Computed properties of Ni6Cu2AgIn3 (P-6m2)

This crystal was built from Ni2AgIn (P-6m2; itself made from NiIn by substitution) by replacing 66.7% of the Ag by Cu in an ordered pattern.

Method
We optimised the atoms and lattice with plane-wave PBEsol in VASP, keeping the symmetry. For comparison we relaxed it with the machine-learned potential PET-OMat-S.

Computing times, on virtual CPUs of a shared server
Method | k-points | Work | Runs | Total CPU time
PBEsol (VASP) | 7×7×4 | 4 cells of 12 atoms, relaxed | 38 | 5.4 h
r2SCAN (VASP) | 7×7×4 | 4 cells of 12 atoms, relaxed | 19 | 12 h
PET-OMat-S | n/a | 4 cells of 12 atoms, relaxed, some with phonons and elastic constants | 118 | 1 min
This crystal was computed as one of a series. A total includes any relaxation, mostly from another method's geometry, and further runs for band edges, spin states, other properties or references, whose cells and meshes can differ.

The properties listed below are for a state with no moment on Ni. The density of states is a broadened average over interpolated bands, and can be 20% or more from the value at the Fermi level itself. The k-mesh alone can make changes of about 3% in the density of states, so its trend here is hardly resolved.

Structure
The crystal is hexagonal (P-6m2). Its primitive cell in extended XYZ format, in Å:
12
Lattice="2.4522 -4.2474 0 2.4522 4.2474 0 0 0 8.7981" pbc="T T T"
Ni 1.231 2.121 6.59
Ni 2.452 0.006 6.59
Ni 3.673 2.121 6.59
Ni 1.231 2.121 2.209
Ni 2.452 0.006 2.209
Ni 3.673 2.121 2.209
Ag 2.452 1.416 0
Cu 0 0 6.864
Cu 0 0 1.934
In 2.452 -1.416 0
In 2.452 -1.416 4.399
In 2.452 1.416 4.399

Stability
At 0 K, PET-OMat-S finds no imaginary vibration in a supercell of 48 atoms. In PBEsol it is unstable against its elements.

Properties
Method | Formation energy (eV/atom) | Volume per atom (Å³) | Bulk modulus (GPa) | Density of states within 0.4 eV of E_F (states/eV per atom)
PBEsol | 0.105 | 15.27 | n/a | 0.74
PET-OMat-S | 0.091 | 16.00 | 112 | n/a

It has no band gap in PBEsol, and the states at the Fermi level are mainly Ni d.